Computed properties of Ta2Mo3W3 (Pmmm)

Ta2Mo3W3 was built from TaW3 (Immm) by making a 1 + 1 superlattice of W and Mo (100) planes.

r2SCAN: meta-GGA DFT (VASP), gave the structure
PBEsol: plane-wave DFT (Quantum ESPRESSO), relaxed for itself
PET-OMAD-S: machine-learned potential, relaxed for itself

Computing times, on virtual CPUs of a shared Intel Xeon server
Method | k-points | One run
r2SCAN (VASP) | 13×9×5 | not given
r2SCAN (GPAW) | 13×9×5 | 7.5 min on 8 CPUs
PBEsol (Quantum ESPRESSO) | 13×9×5 | not given
v2-sregTM (VASP) | 13×9×5 | not given
PET-OMAD-S | n/a | under 1 s on 1 CPU
One run is the wall time to compute the 8-atom cell from scratch, at fixed geometry with those k-points, plus any analysis of its bands, orbitals and charges, which differs between methods.

The density of states is a broadened average over interpolated bands, and can be 20% or more from the value at the Fermi level itself.

{"space_group": "Pmmm (No. 47)", "abc_angstrom": [3.192, 4.516, 9.039], "angles": [90, 90, 90], "sites": [["Ta", "1a", 0, 0, 0], ["Ta", "1h", 0.5, 0.5, 0.5], ["Mo", "1c", 0, 0, 0.5], ["W", "1f", 0.5, 0.5, 0], ["Mo", "2r", 0, 0.5, 0.2469], ["W", "2s", 0.5, 0, 0.254]]}

At 0 K, PET-OMAD-S finds no imaginary vibration in a supercell of 64 atoms.

Property | Method and value
Formation energy (eV/atom) | r2SCAN gives −0.113, PBEsol gives −0.113, PET-OMAD-S gives −0.093
Volume per atom (Å³) | r2SCAN gives 16.29, PBEsol gives 15.92, PET-OMAD-S gives 15.97
Bulk modulus (GPa) | PET-OMAD-S gives 254
Density of states within 0.4 eV of E_F (states/eV per atom) | r2SCAN gives 0.42, PBEsol gives 0.45

It has no band gap in r2SCAN, and the states at the Fermi level are mainly Mo d and W d.